Relaxed structures: MgPdZn2

In MgPdZn2, every Pd atom was replaced by Ag, Ir or Au. Each began in the structure of MgPdZn2, and the atoms and the lattice relaxed within its symmetry.

MgPdZn2 (P4/mmm), relaxed in PBEsol (our DFT code):
{"group": "P4/mmm", "cell": {"a": 3.824, "c": 4.027}, "sites": [["Mg", "1a", 0, 0, 0], ["Pd", "1c", 0.5, 0.5, 0], ["Zn", "2e", 0, 0.5, 0.5]]}

MgPdZn2 (P4/mmm), relaxed in LDA+SOC (VASP):
{"group": "P4/mmm", "cell": {"a": 3.781, "c": 3.979}, "sites": [["Mg", "1a", 0, 0, 0], ["Pd", "1c", 0.5, 0.5, 0], ["Zn", "2e", 0, 0.5, 0.5]]}

MgPdZn2 (P4/mmm), relaxed in HSE06 (our DFT code):
{"group": "P4/mmm", "cell": {"a": 3.86, "c": 4.121}, "sites": [["Mg", "1a", 0, 0, 0], ["Pd", "1c", 0.5, 0.5, 0], ["Zn", "2e", 0, 0.5, 0.5]]}

MgPdZn2 (P4/mmm), relaxed in HISS (our DFT code):
{"group": "P4/mmm", "cell": {"a": 3.847, "c": 4.12}, "sites": [["Mg", "1a", 0, 0, 0], ["Pd", "1c", 0.5, 0.5, 0], ["Zn", "2e", 0, 0.5, 0.5]]}

MgPdZn2 (P4/mmm), relaxed in vdW-DF-cx (SIESTA):
{"group": "P4/mmm", "cell": {"a": 3.834, "c": 4.061}, "sites": [["Mg", "1a", 0, 0, 0], ["Pd", "1c", 0.5, 0.5, 0], ["Zn", "2e", 0, 0.5, 0.5]]}

MgAgZn2 (P4/mmm), relaxed in PBEsol (our DFT code):
{"group": "P4/mmm", "cell": {"a": 3.926, "c": 4.129}, "sites": [["Ag", "1c", 0.5, 0.5, 0], ["Mg", "1a", 0, 0, 0], ["Zn", "2e", 0, 0.5, 0.5]]}

MgAgZn2 (P4/mmm), relaxed in LDA+SOC (VASP):
{"group": "P4/mmm", "cell": {"a": 3.874, "c": 4.066}, "sites": [["Ag", "1c", 0.5, 0.5, 0], ["Mg", "1a", 0, 0, 0], ["Zn", "2e", 0, 0.5, 0.5]]}

MgAgZn2 (P4/mmm), relaxed in HSE06 (our DFT code):
{"group": "P4/mmm", "cell": {"a": 3.998, "c": 4.208}, "sites": [["Ag", "1c", 0.5, 0.5, 0], ["Mg", "1a", 0, 0, 0], ["Zn", "2e", 0, 0.5, 0.5]]}

MgAgZn2 (P4/mmm), relaxed in HISS (our DFT code):
{"group": "P4/mmm", "cell": {"a": 3.987, "c": 4.204}, "sites": [["Ag", "1c", 0.5, 0.5, 0], ["Mg", "1a", 0, 0, 0], ["Zn", "2e", 0, 0.5, 0.5]]}

MgAgZn2 (P4/mmm), relaxed in vdW-DF-cx (SIESTA):
{"group": "P4/mmm", "cell": {"a": 3.921, "c": 4.162}, "sites": [["Ag", "1c", 0.5, 0.5, 0], ["Mg", "1a", 0, 0, 0], ["Zn", "2e", 0, 0.5, 0.5]]}

MgIrZn2 (P4/mmm), relaxed in PBEsol (our DFT code):
{"group": "P4/mmm", "cell": {"a": 3.854, "c": 3.838}, "sites": [["Ir", "1c", 0.5, 0.5, 0], ["Mg", "1a", 0, 0, 0], ["Zn", "2e", 0, 0.5, 0.5]]}

MgIrZn2 (P4/mmm), relaxed in LDA+SOC (VASP):
{"group": "P4/mmm", "cell": {"a": 3.828, "c": 3.798}, "sites": [["Ir", "1c", 0.5, 0.5, 0], ["Mg", "1a", 0, 0, 0], ["Zn", "2e", 0, 0.5, 0.5]]}

MgIrZn2 (P4/mmm), relaxed in HSE06 (our DFT code):
{"group": "P4/mmm", "cell": {"a": 3.857, "c": 3.939}, "sites": [["Ir", "1c", 0.5, 0.5, 0], ["Mg", "1a", 0, 0, 0], ["Zn", "2e", 0, 0.5, 0.5]]}

MgIrZn2 (P4/mmm), relaxed in HISS (our DFT code):
{"group": "P4/mmm", "cell": {"a": 3.844, "c": 3.921}, "sites": [["Ir", "1c", 0.5, 0.5, 0], ["Mg", "1a", 0, 0, 0], ["Zn", "2e", 0, 0.5, 0.5]]}

MgIrZn2 (P4/mmm), relaxed in vdW-DF-cx (SIESTA):
{"group": "P4/mmm", "cell": {"a": 3.856, "c": 3.89}, "sites": [["Ir", "1c", 0.5, 0.5, 0], ["Mg", "1a", 0, 0, 0], ["Zn", "2e", 0, 0.5, 0.5]]}

MgAuZn2 (P4/mmm), relaxed in PBEsol (our DFT code):
{"group": "P4/mmm", "cell": {"a": 3.946, "c": 4.036}, "sites": [["Au", "1c", 0.5, 0.5, 0], ["Mg", "1a", 0, 0, 0], ["Zn", "2e", 0, 0.5, 0.5]]}

MgAuZn2 (P4/mmm), relaxed in LDA+SOC (VASP):
{"group": "P4/mmm", "cell": {"a": 3.901, "c": 3.974}, "sites": [["Au", "1c", 0.5, 0.5, 0], ["Mg", "1a", 0, 0, 0], ["Zn", "2e", 0, 0.5, 0.5]]}

MgAuZn2 (P4/mmm), relaxed in HSE06 (our DFT code):
{"group": "P4/mmm", "cell": {"a": 3.989, "c": 4.124}, "sites": [["Au", "1c", 0.5, 0.5, 0], ["Mg", "1a", 0, 0, 0], ["Zn", "2e", 0, 0.5, 0.5]]}

MgAuZn2 (P4/mmm), relaxed in HISS (our DFT code):
{"group": "P4/mmm", "cell": {"a": 3.982, "c": 4.102}, "sites": [["Au", "1c", 0.5, 0.5, 0], ["Mg", "1a", 0, 0, 0], ["Zn", "2e", 0, 0.5, 0.5]]}

MgAuZn2 (P4/mmm), relaxed in vdW-DF-cx (SIESTA):
{"group": "P4/mmm", "cell": {"a": 3.936, "c": 4.112}, "sites": [["Au", "1c", 0.5, 0.5, 0], ["Mg", "1a", 0, 0, 0], ["Zn", "2e", 0, 0.5, 0.5]]}

MgAgZn2 (P4/mmm), held on the lattice of MgPdZn2, relaxed in r2SCAN (our DFT code):
{"group": "P4/mmm", "cell": {"a": 3.836, "c": 4.058}, "sites": [["Ag", "1c", 0.5, 0.5, 0], ["Mg", "1a", 0, 0, 0], ["Zn", "2e", 0, 0.5, 0.5]]}

MgAgZn2 (P4/mmm), held on the lattice of MgPdZn2, relaxed in PBEsol (our DFT code):
{"group": "P4/mmm", "cell": {"a": 3.824, "c": 4.027}, "sites": [["Ag", "1c", 0.5, 0.5, 0], ["Mg", "1a", 0, 0, 0], ["Zn", "2e", 0, 0.5, 0.5]]}

MgAgZn2 (P4/mmm), held on the lattice of MgPdZn2, relaxed in LDA+SOC (VASP):
{"group": "P4/mmm", "cell": {"a": 3.781, "c": 3.98}, "sites": [["Ag", "1c", 0.5, 0.5, 0], ["Mg", "1a", 0, 0, 0], ["Zn", "2e", 0, 0.5, 0.5]]}

MgAgZn2 (P4/mmm), held on the lattice of MgPdZn2, relaxed in HSE06 (our DFT code):
{"group": "P4/mmm", "cell": {"a": 3.86, "c": 4.119}, "sites": [["Ag", "1c", 0.5, 0.5, 0], ["Mg", "1a", 0, 0, 0], ["Zn", "2e", 0, 0.5, 0.5]]}

MgAgZn2 (P4/mmm), held on the lattice of MgPdZn2, relaxed in HISS (our DFT code):
{"group": "P4/mmm", "cell": {"a": 3.848, "c": 4.118}, "sites": [["Ag", "1c", 0.5, 0.5, 0], ["Mg", "1a", 0, 0, 0], ["Zn", "2e", 0, 0.5, 0.5]]}

MgAgZn2 (P4/mmm), held on the lattice of MgPdZn2, relaxed in vdW-DF-cx (SIESTA):
{"group": "P4/mmm", "cell": {"a": 3.833, "c": 4.062}, "sites": [["Ag", "1c", 0.5, 0.5, 0], ["Mg", "1a", 0, 0, 0], ["Zn", "2e", 0, 0.5, 0.5]]}
